Relaxed structures: Sr2IrNiO6

Films of Sr2IrNiO6 with (100) faces were cut to different thicknesses. Each has the bulk's composition, and bare surfaces. The in-plane lattice was held at the bulk's, and all atoms relaxed.

The (100) surface of Sr2IrNiO6 (I4/m), 5.5 Å film, spin-polarized, relaxed in r2SCAN:
20
Lattice="5.5096 0 0 0 7.9479 0 0 0 18.0337" pbc="T T F"
O 1.129 0 6.568
O 4.158 3.974 6.632
Sr 5.324 2.009 7.459
Sr 5.324 5.939 7.459
Ir 2.462 0 7.845
O 2.607 1.905 7.818
Ni 2.833 3.974 7.812
O 2.607 6.042 7.818
O 0.996 3.974 8.402
O 4.373 0 8.627
O 3.892 3.974 9.407
O 1.759 0 9.632
Ni 5.431 0 10.222
O 0.148 2.069 10.215
Ir 0.293 3.974 10.189
O 0.148 5.879 10.215
Sr 2.94 1.965 10.575
Sr 2.94 5.983 10.575
O 4.107 0 11.402
O 1.626 3.974 11.465

The (100) surface of Sr2IrNiO6 (I4/m), 5.5 Å film, spin-polarized, relaxed in PBEsol:
20
Lattice="5.4672 0 0 0 7.9083 0 0 0 18.0337" pbc="T T F"
O 1.147 0 6.582
O 4.136 3.954 6.683
Sr 5.312 2.001 7.472
Sr 5.312 5.907 7.472
Ni 2.797 3.954 7.826
Ir 2.476 0 7.862
O 2.615 1.936 7.859
O 2.615 5.972 7.859
O 1.005 3.954 8.401
O 4.345 0 8.538
O 3.855 3.954 9.496
O 1.729 0 9.633
Ni 5.404 0 10.207
O 0.119 2.018 10.175
Ir 0.257 3.954 10.172
O 0.119 5.89 10.175
Sr 2.889 1.953 10.561
Sr 2.889 5.955 10.561
O 4.064 0 11.35
O 1.586 3.954 11.452

The (100) surface of Sr2IrNiO6 (I4/m), 8.2 Å film, spin-polarized, relaxed in r2SCAN:
30
Lattice="5.5096 0 0 0 7.9479 0 0 0 20.7672" pbc="T T F"
O 1.046 0 6.587
O 4.22 3.974 6.648
Sr 5.378 2.047 7.583
Sr 5.378 5.901 7.583
Ir 2.516 0 7.717
O 2.633 1.92 7.656
O 2.633 6.028 7.656
Ni 2.825 3.974 7.764
O 4.292 0 8.653
O 1.065 3.974 8.677
O 1.676 0 9.408
O 3.835 3.974 9.359
Ni 0 0 10.384
O 0 2.045 10.384
Sr 2.755 2.013 10.384
Ir 0 3.974 10.384
O 0 5.902 10.384
Sr 2.755 5.935 10.384
O 3.834 0 11.359
O 1.675 3.974 11.408
O 1.218 0 12.114
O 4.444 3.974 12.091
Ni 2.685 3.974 13.003
Ir 2.993 0 13.05
O 2.877 1.92 13.111
O 2.877 6.028 13.111
Sr 0.132 2.047 13.184
Sr 0.132 5.901 13.184
O 1.29 3.974 14.119
O 4.463 0 14.18

The (100) surface of Sr2IrNiO6 (I4/m), 8.2 Å film, spin-polarized, relaxed in PBEsol:
30
Lattice="5.4672 0 0 0 7.9083 0 0 0 20.7672" pbc="T T F"
O 1.04 0 6.578
O 4.151 3.954 6.711
Sr 5.332 2.025 7.595
Sr 5.332 5.884 7.595
Ir 2.487 0 7.735
O 2.599 1.941 7.699
O 2.599 5.967 7.699
Ni 2.774 3.954 7.799
O 4.273 0 8.613
O 1.032 3.954 8.678
O 1.636 0 9.437
O 3.791 3.954 9.406
Ni 0 0 10.384
O 0 2.001 10.384
Sr 2.734 1.983 10.384
Ir 0 3.954 10.384
O 0 5.907 10.384
Sr 2.734 5.925 10.384
O 3.831 0 11.33
O 1.676 3.954 11.361
O 4.435 3.954 12.089
O 1.194 0 12.154
Ir 2.98 0 13.032
Ni 2.693 3.954 12.968
O 2.868 1.941 13.069
O 2.868 5.967 13.069
Sr 0.135 2.025 13.173
Sr 0.135 5.884 13.173
O 1.316 3.954 14.056
O 4.427 0 14.189

The (100) surface of Sr2IrNiO6 (I4/m), 10.9 Å film, spin-polarized, relaxed in r2SCAN:
40
Lattice="5.5096 0 0 0 7.9479 0 0 0 23.5007" pbc="T T F"
O 1.091 0 6.594
O 4.227 3.974 6.654
Sr 5.406 2.051 7.564
Sr 5.406 5.897 7.564
O 2.657 1.913 7.683
O 2.657 6.035 7.683
Ir 2.541 0 7.752
Ni 2.843 3.974 7.771
O 4.336 0 8.592
O 1.085 3.974 8.638
O 1.683 0 9.414
O 3.814 3.974 9.356
Ni 5.444 0 10.317
O 5.506 2.042 10.303
Ir 0.014 3.974 10.321
O 5.506 5.906 10.303
Sr 2.752 2.01 10.488
Sr 2.752 5.938 10.488
O 3.866 0 11.537
O 1.581 3.974 11.499
O 1.174 0 12.002
O 4.398 3.974 11.964
Sr 0.003 1.964 13.012
Sr 0.003 5.984 13.012
Ir 2.741 0 13.179
O 2.759 1.932 13.198
Ni 2.82 3.974 13.184
O 2.759 6.016 13.198
O 4.45 0 14.144
O 1.071 3.974 14.087
O 1.67 0 14.863
O 3.928 3.974 14.909
Ni 5.422 0 15.73
Ir 0.214 3.974 15.748
O 0.097 2.061 15.818
O 0.097 5.887 15.818
Sr 2.859 1.923 15.937
Sr 2.859 6.025 15.937
O 4.038 0 16.846
O 1.664 3.974 16.906

The (100) surface of Sr2IrNiO6 (I4/m), 10.9 Å film, spin-polarized, relaxed in PBEsol:
40
Lattice="5.4672 0 0 0 7.9083 0 0 0 23.5007" pbc="T T F"
O 1.105 0 6.611
O 4.181 3.954 6.727
Sr 5.367 2.031 7.578
Sr 5.367 5.877 7.578
O 2.637 1.939 7.743
O 2.637 5.97 7.743
Ir 2.518 0 7.809
Ni 2.798 3.954 7.814
O 4.323 0 8.585
O 1.047 3.954 8.661
O 3.752 3.954 9.43
O 1.631 0 9.46
Ni 5.377 0 10.301
O 5.447 2.003 10.31
Ir 5.461 3.954 10.323
O 5.447 5.906 10.31
Sr 2.709 1.991 10.507
Sr 2.709 5.918 10.507
O 3.824 0 11.504
O 1.558 3.954 11.488
O 1.176 0 12.012
O 4.377 3.954 11.996
Sr 0.024 1.964 12.994
Sr 0.024 5.945 12.994
Ir 2.74 0 13.177
O 2.754 1.952 13.191
Ni 2.824 3.954 13.2
O 2.754 5.957 13.191
O 1.103 3.954 14.041
O 4.449 0 14.07
O 1.687 0 14.84
O 3.878 3.954 14.915
Ni 5.403 0 15.686
Ir 0.216 3.954 15.692
O 0.096 2.016 15.758
O 0.096 5.893 15.758
Sr 2.833 1.923 15.923
Sr 2.833 5.985 15.923
O 4.02 0 16.774
O 1.629 3.954 16.89
